Crystal record: Ti2Pd5Cu (I4/mmm)

Ti2Pd5Cu was derived from Mn2Pd5Cu (I4/mmm) by replacing Mn by Ti.

Method
We optimised the atoms and lattice with plane-wave r2SCAN in VASP, keeping the symmetry. For comparison we relaxed it with PBEsol (VASP), the machine-learned potential MACE-MPA-0 and GAM (VASP).

Computing times, on virtual CPUs of a shared Intel Xeon server
Method | k-points | One run
r2SCAN (VASP) | 9×9×9 | not given
PBEsol (VASP) | 9×9×9 | not given
GAM (VASP) | 9×9×9 | not given
MACE-MPA-0 | n/a | under 1 s on 1 CPU
PBEsol+DMFT (w2dynamics) | 10×10×10 | 9.3 min on 16 CPUs
One run is the wall time to compute the 8-atom cell from scratch, at fixed geometry with those k-points, plus any analysis of its bands, orbitals and charges, which differs between methods. DMFT's k-points and times are for primitive cells, which can have fewer atoms, and one run covers its bands and all the iterations of its loop.

r2SCAN tends to overstate a metal's moments. GAM is a nonseparable gradient functional of the Minnesota family, made for molecules, including those with transition metals. The density of states is a broadened average over interpolated bands, and can be 20% or more from the value at the Fermi level itself. The spins were started parallel, and another order may lie lower.

Structure
The crystal is tetragonal (I4/mmm). Its primitive cell in extended XYZ format, in Å:
8
Lattice="-2.7766 2.7766 3.7776 2.7766 -2.7766 3.7776 2.7766 2.7766 -3.7776" pbc="T T T"
Ti 0 2.777 0
Ti 2.777 0 0
Cu 0 0 3.778
Pd 0 0 0
Pd 1.388 1.388 1.889
Pd -1.388 1.388 1.889
Pd 1.388 1.388 -1.889
Pd 1.388 -1.388 1.889

Stability
At 0 K, MACE-MPA-0 finds no imaginary vibration in a supercell of 64 atoms.

Properties
Property | r2SCAN | PBEsol | MACE-MPA-0 | GAM
Formation energy (eV/atom) | −0.533 | −0.537 | −0.525 | −0.379
Spin moment per atom (μB) | 0.15 | 0.12 | n/a | 0.16
Volume per atom (Å³) | 14.56 | 14.19 | 14.77 | 15.36
Bulk modulus (GPa) | n/a | n/a | 178 | n/a
Density of states at E_F (states/eV per atom) | 0.69 | 1.08 | n/a | 1.13

It has no band gap in r2SCAN, and the states at the Fermi level are mainly Ti d and Pd d. Dynamical mean-field theory (PBEsol+DMFT in w2dynamics; U = 5.1 eV and J = 0.7 eV on Pd d; U = 3.7 eV and J = 0.57 eV on Ti d) describes the paramagnet at 600 K. Such results depend on U and J. The paramagnet is a Fermi liquid. It has a mass enhancement of 1.4 and no large unscreened d moment.